Relaxed structures: Zr3Bi

In Zr3Bi, every Bi atom was replaced by Al or As. Each began in the structure of Zr3Bi, and the atoms and the lattice relaxed within its symmetry.

Zr3Bi (P63/mmc), unstable to distortion according to a learned potential, relaxed in r2SCAN (VASP):
{"group": "P6_3/mmc", "cell": {"a": 6.347, "c": 5.271}, "sites": [["Bi", "2d", "1/3", "2/3", 0.75], ["Zr", "6h", 0.1639, 0.3278, 0.25]]}

Zr3Bi (P63/mmc), unstable to distortion according to a learned potential, relaxed in PBEsol (VASP):
{"group": "P6_3/mmc", "cell": {"a": 6.287, "c": 5.194}, "sites": [["Bi", "2d", "1/3", "2/3", 0.75], ["Zr", "6h", 0.1637, 0.3274, 0.25]]}

Zr3Al (P63/mmc), relaxed in r2SCAN (VASP):
{"group": "P6_3/mmc", "cell": {"a": 6.203, "c": 5.059}, "sites": [["Al", "2d", "1/3", "2/3", 0.75], ["Zr", "6h", 0.1722, 0.3443, 0.25]]}

Zr3Al (P63/mmc), relaxed in PBEsol (VASP):
{"group": "P6_3/mmc", "cell": {"a": 6.129, "c": 5.016}, "sites": [["Al", "2d", "1/3", "2/3", 0.75], ["Zr", "6h", 0.1716, 0.3433, 0.25]]}

Zr3As (P63/mmc), unstable to distortion according to a learned potential, relaxed in PBEsol (VASP):
{"group": "P6_3/mmc", "cell": {"a": 5.998, "c": 5.007}, "sites": [["As", "2d", "1/3", "2/3", 0.75], ["Zr", "6h", 0.1686, 0.3373, 0.25]]}
